Relaxed structures: ZrC

In ZrC, every Zr atom was replaced by Ni, Mo or Hf. Each began in the structure of ZrC, and the atoms and the lattice relaxed within its symmetry.

NiC (Fm-3m), unstable to distortion according to a learned potential, relaxed in PBE (GPAW):
{"group": "Fm-3m", "cell": {"a": 4.068}, "sites": [["C", "4a", 0, 0, 0], ["Ni", "4b", 0, 0, 0.5]]}
